Relaxed structures: Sr3Bi2

Films of Sr3Bi2 with (11-20) faces were cut to different thicknesses. Each has the bulk's composition, and bare surfaces. The in-plane lattice was held at the bulk's, and all atoms relaxed.

Sr3Bi2 (P-3m1), relaxed in HSE06:
{"group": "P-3m1", "cell": {"a": 5.636, "c": 7.422}, "sites": [["Bi", "2d", "1/3", "2/3", 0.7871], ["Sr", "1a", 0, 0, 0], ["Sr", "2d", "1/3", "2/3", 0.32]]}

The (11-20) surface of Sr3Bi2 (P-3m1), 5.6 Å film, relaxed in HSE06:
10
Lattice="7.4248 0 0 0 9.7605 0 0 0 15.8116" pbc="T T F"
Sr 5.069 1.475 6.376
Sr 2.356 8.285 6.376
Bi 1.649 1.831 6.493
Bi 5.775 7.929 6.493
Sr 0 4.88 6.921
Sr 0 0 8.89
Bi 5.775 3.049 9.318
Bi 1.649 6.712 9.318
Sr 2.356 3.405 9.436
Sr 5.069 6.355 9.436

The (11-20) surface of Sr3Bi2 (P-3m1), 5.6 Å film, relaxed in PBEsol:
10
Lattice="7.1555 0 0 0 9.7395 0 0 0 15.8116" pbc="T T F"
Sr 4.962 1.452 6.364
Sr 2.193 8.288 6.364
Bi 1.565 1.828 6.5
Bi 5.59 7.911 6.5
Sr 0 4.87 6.863
Sr 0 0 8.949
Bi 5.59 3.041 9.311
Bi 1.565 6.698 9.311
Sr 2.193 3.418 9.447
Sr 4.962 6.322 9.447

The (11-20) surface of Sr3Bi2 (P-3m1), 5.6 Å film, relaxed in r2SCAN:
10
Lattice="7.4262 0 0 0 9.7629 0 0 0 15.8116" pbc="T T F"
Sr 5.076 1.474 6.364
Sr 2.35 8.288 6.364
Bi 1.658 1.837 6.494
Bi 5.768 7.926 6.494
Sr 0 4.881 6.928
Sr 0 0 8.883
Bi 5.768 3.045 9.317
Bi 1.658 6.718 9.317
Sr 2.35 3.407 9.447
Sr 5.076 6.356 9.447

The (11-20) surface of Sr3Bi2 (P-3m1), 8.4 Å film, relaxed in HSE06:
15
Lattice="7.4248 0 0 0 9.7605 0 0 0 18.6231" pbc="T T F"
Sr 5.259 1.378 6.325
Sr 2.166 8.382 6.325
Bi 1.611 1.844 6.38
Bi 5.814 7.916 6.38
Sr 0 4.88 6.923
Sr 0 0 9.312
Bi 5.829 3.138 9.312
Sr 2.518 3.163 9.312
Bi 1.596 6.623 9.312
Sr 4.907 6.597 9.312
Sr 0 4.88 11.7
Bi 1.611 1.844 12.243
Bi 5.814 7.916 12.243
Sr 5.259 1.378 12.298
Sr 2.166 8.382 12.298

The (11-20) surface of Sr3Bi2 (P-3m1), 8.4 Å film, relaxed in PBEsol:
15
Lattice="7.1555 0 0 0 9.7395 0 0 0 18.6231" pbc="T T F"
Sr 5.085 1.386 6.335
Sr 2.071 8.353 6.335
Bi 1.543 1.828 6.395
Bi 5.612 7.911 6.395
Sr 0 4.87 6.89
Sr 0 0 9.312
Bi 5.672 3.134 9.312
Sr 2.388 3.171 9.312
Bi 1.483 6.606 9.312
Sr 4.767 6.568 9.312
Sr 0 4.87 11.734
Bi 1.543 1.828 12.229
Bi 5.612 7.911 12.229
Sr 5.085 1.386 12.288
Sr 2.071 8.353 12.288

The (11-20) surface of Sr3Bi2 (P-3m1), 8.4 Å film, relaxed in r2SCAN:
15
Lattice="7.4262 0 0 0 9.7629 0 0 0 18.6231" pbc="T T F"
Sr 5.262 1.384 6.317
Sr 2.164 8.379 6.317
Bi 1.618 1.843 6.384
Bi 5.808 7.92 6.384
Sr 0 4.881 6.925
Sr 0 0 9.312
Bi 5.822 3.137 9.312
Sr 2.516 3.173 9.312
Bi 1.605 6.625 9.312
Sr 4.91 6.59 9.312
Sr 0 4.881 11.698
Bi 1.618 1.843 12.239
Bi 5.808 7.92 12.239
Sr 5.262 1.384 12.306
Sr 2.164 8.379 12.306

The (11-20) surface of Sr3Bi2 (P-3m1), 11.2 Å film, relaxed in HSE06:
20
Lattice="7.4248 0 0 0 9.7605 0 0 0 21.4347" pbc="T T F"
Sr 5.236 1.39 6.363
Bi 1.608 1.827 6.404
Bi 5.817 7.933 6.404
Sr 2.189 8.371 6.363
Sr 0 4.88 6.845
Sr 0 0 9.348
Sr 2.441 3.232 9.294
Bi 5.825 3.195 9.269
Sr 4.983 6.528 9.294
Bi 1.6 6.566 9.269
Sr 4.983 1.648 12.141
Sr 0 4.88 12.086
Sr 2.441 8.113 12.141
Bi 1.6 1.685 12.166
Bi 5.825 8.075 12.166
Sr 0 0 14.59
Bi 5.817 3.053 15.031
Bi 1.608 6.708 15.031
Sr 2.189 3.49 15.072
Sr 5.236 6.27 15.072

The (11-20) surface of Sr3Bi2 (P-3m1), 11.2 Å film, relaxed in PBEsol:
20
Lattice="7.1555 0 0 0 9.7395 0 0 0 21.4347" pbc="T T F"
Sr 5.069 1.393 6.377
Bi 1.54 1.815 6.421
Bi 5.615 7.924 6.421
Sr 2.087 8.346 6.377
Sr 0 4.87 6.811
Sr 2.309 3.231 9.306
Bi 5.657 3.192 9.275
Bi 1.498 6.548 9.275
Sr 4.846 6.508 9.306
Sr 0 0 9.353
Sr 4.846 1.639 12.129
Sr 0 4.87 12.081
Sr 2.309 8.101 12.129
Bi 1.498 1.678 12.16
Bi 5.657 8.062 12.16
Sr 0 0 14.624
Bi 5.615 3.055 15.014
Bi 1.54 6.685 15.014
Sr 2.087 3.476 15.058
Sr 5.069 6.263 15.058

The (11-20) surface of Sr3Bi2 (P-3m1), 11.2 Å film, relaxed in r2SCAN:
20
Lattice="7.4262 0 0 0 9.7629 0 0 0 21.4347" pbc="T T F"
Sr 5.243 1.394 6.354
Bi 1.615 1.828 6.404
Bi 5.811 7.935 6.404
Sr 2.183 8.369 6.354
Sr 0 4.881 6.848
Sr 2.44 3.236 9.293
Bi 5.817 3.195 9.271
Sr 4.987 6.526 9.293
Bi 1.609 6.568 9.271
Sr 0 0 9.353
Sr 4.987 1.645 12.142
Sr 0 4.881 12.081
Sr 2.44 8.118 12.142
Bi 1.609 1.687 12.163
Bi 5.817 8.076 12.163
Sr 0 0 14.587
Bi 5.811 3.053 15.031
Bi 1.615 6.71 15.031
Sr 2.183 3.487 15.081
Sr 5.243 6.276 15.081

The (11-20) surface of Sr3Bi2 (P-3m1), 14.1 Å film, relaxed in HSE06:
25
Lattice="7.4248 0 0 0 9.7605 0 0 0 24.2462" pbc="T T F"
Sr 5.224 1.396 6.354
Bi 1.609 1.827 6.395
Bi 5.816 7.933 6.395
Sr 2.2 8.365 6.354
Sr 0 4.88 6.853
Sr 0 0 9.3
Sr 2.443 3.224 9.3
Bi 5.828 3.202 9.279
Sr 4.982 6.536 9.3
Bi 1.597 6.559 9.279
Bi 1.58 1.641 12.123
Sr 5.058 1.603 12.123
Sr 0 4.88 12.123
Bi 5.845 8.12 12.123
Sr 2.367 8.157 12.123
Sr 0 0 14.947
Sr 2.443 3.224 14.947
Sr 4.982 6.536 14.947
Bi 5.828 3.202 14.967
Bi 1.597 6.559 14.967
Sr 0 4.88 17.394
Sr 5.224 1.396 17.892
Bi 1.609 1.827 17.851
Bi 5.816 7.933 17.851
Sr 2.2 8.365 17.892

The (11-20) surface of Sr3Bi2 (P-3m1), 14.1 Å film, relaxed in PBEsol:
25
Lattice="7.1555 0 0 0 9.7395 0 0 0 24.2462" pbc="T T F"
Sr 5.06 1.399 6.369
Bi 1.539 1.816 6.417
Bi 5.616 7.924 6.417
Sr 2.095 8.34 6.369
Sr 0 4.87 6.823
Sr 0 0 9.306
Sr 2.311 3.225 9.315
Bi 5.659 3.197 9.288
Bi 1.496 6.543 9.288
Sr 4.845 6.514 9.315
Bi 1.49 1.633 12.123
Sr 4.912 1.605 12.123
Sr 0 4.87 12.123
Sr 2.244 8.134 12.123
Bi 5.666 8.107 12.123
Sr 0 0 14.94
Sr 2.311 3.225 14.932
Sr 4.845 6.514 14.932
Bi 5.659 3.197 14.958
Bi 1.496 6.543 14.958
Sr 0 4.87 17.423
Bi 1.539 1.816 17.829
Bi 5.616 7.924 17.829
Sr 5.06 1.399 17.877
Sr 2.095 8.34 17.877

The (11-20) surface of Sr3Bi2 (P-3m1), 14.1 Å film, relaxed in r2SCAN:
25
Lattice="7.4262 0 0 0 9.7629 0 0 0 24.2462" pbc="T T F"
Sr 5.23 1.401 6.345
Sr 2.197 8.362 6.345
Bi 1.617 1.828 6.396
Bi 5.81 7.935 6.396
Sr 0 4.881 6.854
Sr 0 0 9.302
Sr 2.44 3.229 9.3
Bi 5.819 3.202 9.279
Sr 4.987 6.534 9.3
Bi 1.607 6.561 9.279
Bi 1.591 1.641 12.123
Sr 5.063 1.604 12.123
Sr 0 4.881 12.123
Bi 5.836 8.122 12.123
Sr 2.364 8.159 12.123
Sr 0 0 14.945
Sr 2.44 3.229 14.946
Sr 4.987 6.534 14.946
Bi 5.819 3.202 14.967
Bi 1.607 6.561 14.967
Sr 0 4.881 17.392
Bi 1.617 1.828 17.85
Bi 5.81 7.935 17.85
Sr 5.23 1.401 17.901
Sr 2.197 8.362 17.901
